Relaxed structures: Cd2HgS3

In Cd2HgS3, one S atom in 15 (next to 4 Cd) was replaced by P or Cl. All runs used one cell of 30 atoms, in which the atoms and the lattice relaxed.

P substituting for S (next to 4 Cd) in Cd2HgS3 (I-4m2), 1 in 15, relaxed in r2SCAN (VASP):
{"group": "I-4", "cell": {"a": 9.376, "c": 17.524}, "sites": [["Cd", "4f", 0, 0.5, 0.0837], ["Cd", "8g", 0.0998, 0.8014, 0.5789], ["Cd", "8g", 0.103, 0.8016, 0.9163], ["Hg", "2d", 0, 0.5, 0.75], ["Hg", "8g", 0.0979, 0.8004, 0.2525], ["P", "2b", 0, 0, 0.5], ["S", "4e", 0, 0, 0.1663], ["S", "8g", 0.0951, 0.2992, 0.9998], ["S", "8g", 0.0984, 0.3, 0.6654], ["S", "8g", 0.1038, 0.3005, 0.3344]]}

P substituting for S (next to 4 Cd) in Cd2HgS3 (I-4m2), 1 in 15, relaxed in PBEsol (VASP):
{"group": "I-4", "cell": {"a": 9.292, "c": 17.385}, "sites": [["Cd", "4e", 0, 0, 0.1663], ["Cd", "8g", 0.0996, 0.3014, 0.3291], ["Cd", "8g", 0.1032, 0.3015, 0.6664], ["Hg", "2b", 0, 0, 0.5], ["Hg", "8g", 0.0981, 0.3003, 0.0022], ["P", "2c", 0, 0.5, 0.25], ["S", "4f", 0, 0.5, 0.5837], ["S", "8g", 0.0953, 0.7994, 0.7496], ["S", "8g", 0.0985, 0.7999, 0.4155], ["S", "8g", 0.1036, 0.8004, 0.0843]]}

Cl substituting for S (next to 4 Cd) in Cd2HgS3 (I-4m2), 1 in 15, relaxed in r2SCAN (VASP):
{"group": "I-4", "cell": {"a": 9.41, "c": 17.758}, "sites": [["Cd", "4f", 0, 0.5, 0.0822], ["Cd", "8g", 0.0996, 0.7996, 0.9179], ["Cd", "8g", 0.1073, 0.7832, 0.591], ["Cl", "2b", 0, 0, 0.5], ["Hg", "2d", 0, 0.5, 0.75], ["Hg", "8g", 0.0983, 0.8007, 0.2475], ["S", "4e", 0, 0, 0.1633], ["S", "8g", 0.0969, 0.3005, 0.3351], ["S", "8g", 0.1003, 0.3002, 0.0005], ["S", "8g", 0.1034, 0.2992, 0.6657]]}

Cl substituting for S (next to 4 Cd) in Cd2HgS3 (I-4m2), 1 in 15, relaxed in PBEsol (VASP):
{"group": "I-4", "cell": {"a": 9.324, "c": 17.619}, "sites": [["Cd", "4e", 0, 0, 0.1678], ["Cd", "8g", 0.099, 0.2996, 0.6678], ["Cd", "8g", 0.1073, 0.2836, 0.3407], ["Cl", "2c", 0, 0.5, 0.25], ["Hg", "2b", 0, 0, 0.5], ["Hg", "8g", 0.0988, 0.3007, 0.9977], ["S", "4f", 0, 0.5, 0.5862], ["S", "8g", 0.0969, 0.8007, 0.0847], ["S", "8g", 0.1004, 0.8, 0.7507], ["S", "8g", 0.1033, 0.7994, 0.4159]]}
